Relaxed structures: Y2GeS

In Y2GeS, every Ge atom was replaced by Si or Sn. Each began in the structure of Y2GeS, and the atoms and the lattice relaxed within its symmetry.

Y2GeS (R-3m), relaxed in PBEsol (our DFT code):
{"group": "R-3m", "cell": {"a": 3.984, "c": 19.659}, "sites": [["Ge", "3a", 0, 0, 0], ["S", "3b", 0, 0, 0.5], ["Y", "6c", 0, 0, 0.2493]]}

Y2GeS (R-3m), relaxed in WC (GPAW):
{"group": "R-3m", "cell": {"a": 3.981, "c": 19.699}, "sites": [["Ge", "3a", 0, 0, 0], ["S", "3b", 0, 0, 0.5], ["Y", "6c", 0, 0, 0.2491]]}

Y2GeS (R-3m), relaxed in mBEEF (VASP):
{"group": "R-3m", "cell": {"a": 4.051, "c": 20.069}, "sites": [["Ge", "3a", 0, 0, 0], ["S", "3b", 0, 0, 0.5], ["Y", "6c", 0, 0, 0.252]]}

Y2GeS (R-3m), relaxed in HSEsol (our DFT code):
{"group": "R-3m", "cell": {"a": 4.012, "c": 19.649}, "sites": [["Ge", "3a", 0, 0, 0], ["S", "3b", 0, 0, 0.5], ["Y", "6c", 0, 0, 0.2507]]}

Y2SiS (R-3m), relaxed in WC (GPAW):
{"group": "R-3m", "cell": {"a": 3.955, "c": 19.742}, "sites": [["S", "3b", 0, 0, 0.5], ["Si", "3a", 0, 0, 0], ["Y", "6c", 0, 0, 0.2495]]}

Y2SiS (R-3m), relaxed in HSE06 (our DFT code):
{"group": "R-3m", "cell": {"a": 4.028, "c": 19.859}, "sites": [["S", "3b", 0, 0, 0.5], ["Si", "3a", 0, 0, 0], ["Y", "6c", 0, 0, 0.2515]]}

Y2SiS (R-3m), relaxed in HSEsol (our DFT code):
{"group": "R-3m", "cell": {"a": 3.988, "c": 19.692}, "sites": [["S", "3b", 0, 0, 0.5], ["Si", "3a", 0, 0, 0], ["Y", "6c", 0, 0, 0.2508]]}

Y2SnS (R-3m), relaxed in WC (GPAW):
{"group": "R-3m", "cell": {"a": 3.827, "c": 22.679}, "sites": [["S", "3b", 0, 0, 0.5], ["Sn", "3a", 0, 0, 0], ["Y", "6c", 0, 0, 0.2356]]}

Y2SnS (R-3m), relaxed in HSE06 (our DFT code):
{"group": "R-3m", "cell": {"a": 3.89, "c": 22.585}, "sites": [["S", "3b", 0, 0, 0.5], ["Sn", "3a", 0, 0, 0], ["Y", "6c", 0, 0, 0.2368]]}

Y2SnS (R-3m), relaxed in HSEsol (our DFT code):
{"group": "R-3m", "cell": {"a": 3.841, "c": 22.518}, "sites": [["S", "3b", 0, 0, 0.5], ["Sn", "3a", 0, 0, 0], ["Y", "6c", 0, 0, 0.2364]]}

Y2SnS (R-3m), relaxed in LDA (CP2K):
{"group": "R-3m", "cell": {"a": 3.786, "c": 22.394}, "sites": [["S", "3b", 0, 0, 0.5], ["Sn", "3a", 0, 0, 0], ["Y", "6c", 0, 0, 0.2359]]}

Y2SnS (R-3m), held on the lattice of Y2GeS, relaxed in PBEsol (our DFT code):
{"group": "R-3m", "cell": {"a": 3.984, "c": 19.659}, "sites": [["S", "3b", 0, 0, 0.5], ["Sn", "3a", 0, 0, 0], ["Y", "6c", 0, 0, 0.2405]]}

Y2SnS (R-3m), held on the lattice of Y2GeS, relaxed in WC (GPAW):
{"group": "R-3m", "cell": {"a": 3.981, "c": 19.7}, "sites": [["S", "3b", 0, 0, 0.5], ["Sn", "3a", 0, 0, 0], ["Y", "6c", 0, 0, 0.2404]]}

Y2SnS (R-3m), held on the lattice of Y2GeS, relaxed in r2SCAN (our DFT code):
{"group": "R-3m", "cell": {"a": 4.056, "c": 19.905}, "sites": [["S", "3b", 0, 0, 0.5], ["Sn", "3a", 0, 0, 0], ["Y", "6c", 0, 0, 0.2427]]}

Y2SnS (R-3m), held on the lattice of Y2GeS, relaxed in HSE06 (our DFT code):
{"group": "R-3m", "cell": {"a": 4.052, "c": 19.857}, "sites": [["S", "3b", 0, 0, 0.5], ["Sn", "3a", 0, 0, 0], ["Y", "6c", 0, 0, 0.2426]]}

Y2SnS (R-3m), held on the lattice of Y2GeS, relaxed in HSEsol (our DFT code):
{"group": "R-3m", "cell": {"a": 4.012, "c": 19.65}, "sites": [["S", "3b", 0, 0, 0.5], ["Sn", "3a", 0, 0, 0], ["Y", "6c", 0, 0, 0.2421]]}
